SbAl2PAs2 (Cm)

SbAl2PAs2 was modelled from InAl2PAs2 (Imm2; itself made from AlAs by substitution) by replacing In by Sb.

How was it computed?
Structure relaxed by PBE in our DFT code. Also run on that structure: the hybrid HSE06@PBE (GPAW). Relaxed separately: the machine-learned potential PET-MAD-S 1.6.

Computing times, on virtual CPUs of a shared Intel Xeon (Granite Rapids) server
Method | k-points | One run
PBE (our DFT code) | 6×6×6 | 2 min on 1 CPU
TPSS (VASP) | 6×6×6 | not given
HSE06@PBE (GPAW) | 3×3×3 | not given
PET-MAD-S 1.6 | n/a | under 1 s on 1 CPU
One run is the wall time to compute the 6-atom cell from scratch, at fixed geometry with those k-points, plus any analysis of its bands, orbitals and charges, which differs between methods.

A machine-learned potential finds that this structure, once disturbed, distorts and gains at least 12 meV per atom. The HSE06@PBE k-mesh misses a band edge, which was reached by a step of 0.52 eV along the PBE bands. The formation energy's elemental references include orthorhombic P.

Where are the atoms?
{"space_group": "Cm (No. 8)", "abc_angstrom": [6.796, 12.234, 4.089], "angles": [90, 117.64, 90], "sites": [["Al", "4b", 0.0042, 0.1668, 0.0132], ["P", "2a", 0.2028, 0, 0.1441], ["As", "4b", 0.266, 0.3212, 0.3226], ["Sb", "2a", 0.5067, 0, 0.9344]]}

Al has 3 As at 2.48 to 2.52 and 1 P at 2.37 Å; Sb has 2 As at 2.80 and 2 P at 2.58 to 2.92 Å.

What does the calculation predict?
Band gap (eV): PBE gives 0.10, HSE06@PBE gives 0.56
Formation energy (eV/atom): PBE gives −0.175, PET-MAD-S 1.6 gives −0.217
Volume per atom (Å³): PBE gives 25.10, PET-MAD-S 1.6 gives 24.34
Highest TO phonon at Γ (cm⁻¹): PBE gives 406, PET-MAD-S 1.6 gives 420

What is known of its stability?
At 0 K, PBE finds it unstable against strain.